Computed properties of Ag2NiSn (Fm-3m)

This crystal was modelled from Cu2NiSn (Fm-3m; itself made from Cu3Sn by substitution) by replacing Cu by Ag.

How was it computed?
Structure relaxed by PBEsol in the program Quantum ESPRESSO. Relaxed separately: the machine-learned potential PET-OMat-S and PBE (GPAW).

Computing times, on virtual CPUs of a shared server
Method | k-points | One run
PBEsol (Quantum ESPRESSO) | 12×12×12 | 2 min on 4 CPUs
PBE (GPAW) | 12×12×12 | not given
MS2 (VASP) | 12×12×12 | not given
PET-OMat-S | n/a | under 1 s on 1 CPU
One run is the wall time to compute the 4-atom cell from scratch, at fixed geometry with those k-points, plus any analysis of its bands, orbitals and charges, which differs between methods.

A machine-learned potential finds that this structure, once disturbed, distorts and gains at least 121 meV per atom. The density of states is a broadened average over interpolated bands, and can be 20% or more from the value at the Fermi level itself. The properties listed below are for a state with no moment on Ni. The Fermi velocity is from interpolated bands, which at times puts it 10 to 20% too low.

Where are the atoms?
{"space_group": "Fm-3m (No. 225)", "abc_angstrom": [6.381, 6.381, 6.381], "angles": [90, 90, 90], "sites": [["Ni", "4b", 0, 0, 0.5], ["Ag", "8c", 0.25, 0.25, 0.25], ["Sn", "4a", 0, 0, 0]]}

What does the calculation predict?
Formation energy (eV/atom): PBEsol gives 0.145, PET-OMat-S gives 0.154, PBE gives 0.174
Volume per atom (Å³): PBEsol gives 16.23, PET-OMat-S gives 17.33, PBE gives 17.31
Density of states at E_F (states/eV per atom): PBEsol gives 0.50, PBE gives 0.54
Highest phonon at Γ (cm⁻¹): PET-OMat-S gives 151
Mean Fermi velocity (10⁵ m/s): PBEsol gives 6.5, PBE gives 6.0

It has no band gap in PBEsol.

What is known of its stability?
At 0 K, local-orbital LDA in the program SIESTA finds it unstable against strain. In PBEsol it is unstable against its elements.